Crystal record: CuC2N3 (Cmcm)

The starting structure is a calculated one from the Materials Cloud three-dimensional crystals database, as copied in the data set Massive Atomic Diversity.

We optimised the atoms and lattice with plane-wave r2SCAN+D3(BJ) in our DFT code, keeping the symmetry. We then ran the hybrid HSE06+D3(BJ) (our DFT code) on the result. For comparison we relaxed it with rVV10 (our DFT code).

Computing times, on virtual CPUs of a shared AMD EPYC server
Method | k-points | One run
r2SCAN+D3(BJ) (our DFT code) | 9×9×2 | 44 s on 1 CPU
r2SCAN+D3(BJ) (VASP) | 9×9×2 | not given
rVV10 (our DFT code) | 9×9×2 | 26 s on 1 CPU
r2SCAN (VASP) | 9×9×2 | not given
TASK (VASP) | 9×9×2 | not given
DD-r2SCANH (VASP) | 5×5×1 | not given
HSE06+D3(BJ) (our DFT code) | 7×7×2 | 62 s on 2 CPUs
HSE06+BSE (VASP) | 11×11×2 | not given
One run is the wall time to compute the 12-atom cell from scratch, at fixed geometry with those k-points, plus any analysis of its bands, orbitals and charges, which differs between methods. One run of DD-r2SCANH (VASP) leaves out the run for its permittivity. Semilocal runs correct the energies, forces and stresses of HSE06+D3(BJ) (our DFT code) for a coarse k-mesh, and a single run's time leaves them out. The time of a method with +BSE in its name includes its semilocal bands and screening, but not the run whose gap it borrows.

The formation energy's elemental references include diamond-cubic C. The HSE06+D3(BJ) k-mesh is coarse, which can put its gap about 0.05 eV off.

data_CuC2N3
_symmetry_space_group_name_H-M 'Cmcm'
_symmetry_Int_Tables_number 63
_cell_length_a 3.391
_cell_length_b 5.817
_cell_length_c 15.616
_cell_angle_alpha 90
_cell_angle_beta 90
_cell_angle_gamma 90
loop_
_atom_site_label
_atom_site_fract_x
_atom_site_fract_y
_atom_site_fract_z
C1 0 0.1822 0.6767
N1 0 0.7185 0.25
N2 0 0.1182 0.606
Cu1 0 0 0

At 0 K, rVV10 finds no imaginary vibration at the zone centre, though the machine-learned potential PET-MAD-S 1.6+D3(BJ) finds a vibration that is very soft or unstable. In r2SCAN+D3(BJ) it is unstable against its elements.

Property | r2SCAN+D3(BJ) | HSE06+D3(BJ) | rVV10
Band gap (eV) | 2.35 | 3.44 | 2.05
Formation energy (eV/atom) | 0.303 | n/a | 0.241
Volume per atom (Å³) | 12.84 | n/a | 13.42
Bulk modulus (GPa) | n/a | n/a | 19
Harmonic-mean electron mass (m_e) | 0.371 | 0.382 | 0.378
Shear modulus (GPa) | n/a | n/a | 5

In r2SCAN+D3(BJ) the gap is indirect; the valence edge is mainly N p and Cu d; the conduction edge is mainly C p and Cu p. Local-orbital LDA in the program SIESTA disagrees on the volume per atom, giving 11.40 Å³. Excitons were added by the Bethe-Salpeter equation (HSE06+BSE, in VASP), on r2SCAN bands moved rigidly to the gap of HSE06+D3(BJ). In tests, such excitons' binding energies lay 10 to 90% above those of published calculations. The ions are held still. In a polar crystal their screening weakens the real binding, at times severalfold if it is well under 1 eV. The equation's k-mesh and limited bands can put its refractive index 5% off, or 10% near the absorption edge. HSE06's gap is often 1 to 3 eV too narrow in a wide-gap crystal, and about 1 eV in a thin film, which puts the excitons too low by as much, and an index up to 15% too high. In HSE06+BSE, the lowest direct exciton's binding energy is 0.51 eV, the lowest bright exciton's energy is 3.09 eV and the mean refractive index at 589 nm is 2.43. The binding energy counts from the smallest direct gap, and that exciton is dark or weak.